Cubic CuRuFeAl from first principles

This crystal was built from MnRuFeAl (F-43m) by replacing Mn by Cu.

VASP relaxed the cell in PBEsol, with PBE PAW potentials (Al, Fe, Cu, Ru_pv), a 500 eV cutoff, Gaussian smearing of 0.1 eV. A copy was also relaxed with the machine-learned potential MACE-MPA-0 and LDA (GPAW).

Computing times, on virtual CPUs of a shared Intel Xeon server
Method | k-points | One run
PBEsol (VASP) | 12×12×12 | not given
LDA (GPAW) | 12×12×12 | 1.9 min on 2 CPUs
RPA@PBEsol (VASP) | n/a | not given
MACE-MPA-0 | n/a | under 1 s on 1 CPU
PBEsol+DMFT (w2dynamics) | 18×18×18 | not given
One run is the wall time to compute the 4-atom cell from scratch, at fixed geometry with those k-points, plus any analysis of its bands, orbitals and charges, which differs between methods. The RPA's time for a cell covers about twenty starts of its program, on the primitive cell and several k-meshes, which count as one run. DMFT's k-points and times are for primitive cells, which can have fewer atoms, and one run covers its bands and all the iterations of its loop.

A machine-learned potential finds that this structure, once disturbed, distorts and gains at least 59 meV per atom. The density of states is a broadened average over interpolated bands, and can be 20% or more from the value at the Fermi level itself. Bulk CuRuFeAl was computed with parallel spins. At its relaxed geometry under PBEsol, one antiparallel start ends about 55 meV per magnetic atom higher, and no other order was tried.

The crystal is cubic (F-43m). Its primitive cell in extended XYZ format, in Å:
4
Lattice="0 2.9174 2.9174 2.9174 0 2.9174 2.9174 2.9174 0" pbc="T T T"
Al 2.917 2.917 2.917
Cu 0 0 0
Fe 4.376 4.376 4.376
Ru 1.459 1.459 1.459

At 0 K, PBEsol finds no imaginary vibration at the zone centre, though MACE-MPA-0 finds it unstable, with imaginary vibration in a supercell of 32 atoms (down to 75i cm⁻¹). The RPA's numerical error is about 5 meV per atom in a crystal with a clear gap and 15 in one without (40 in a magnetic metal), or at times three times that, so it doesn't resolve smaller differences. Its formation energies count from magnetic elements whose own energies can be 0.1 to 0.2 eV per atom off. In RPA@PBEsol (VASP), at the PBEsol geometry and so with some strain energy, this crystal's formation energy from the elements is −0.090 eV/atom.

Formation energy (eV/atom): PBEsol gives −0.052, MACE-MPA-0 gives −0.081, LDA gives −0.043
Spin moment per atom (μB): PBEsol gives 0.70, LDA gives 0.66
Volume per atom (Å³): PBEsol gives 12.42, MACE-MPA-0 gives 13.06, LDA gives 12.04
Bulk modulus (GPa): PBEsol gives 188, MACE-MPA-0 gives 168
Density of states at E_F (states/eV per atom): PBEsol gives 0.83, LDA gives 0.88
Shear modulus (GPa): PBEsol gives 44, MACE-MPA-0 gives 42

It has no band gap in PBEsol, and the states at the Fermi level are mainly Fe d and Ru d. Dynamical mean-field theory (PBEsol+DMFT in w2dynamics; U = 9.4 eV and J = 0.98 eV on Cu d; U = 6.6 eV and J = 0.82 eV on Fe d; U = 4.7 eV and J = 0.62 eV on Ru d) describes the paramagnet at 600 K. Such results depend on U and J. The paramagnet is a metal whose carriers scatter strongly off the large moments of Fe, so no mass enhancement is given. It has unscreened d moments of up to 2.1 μB.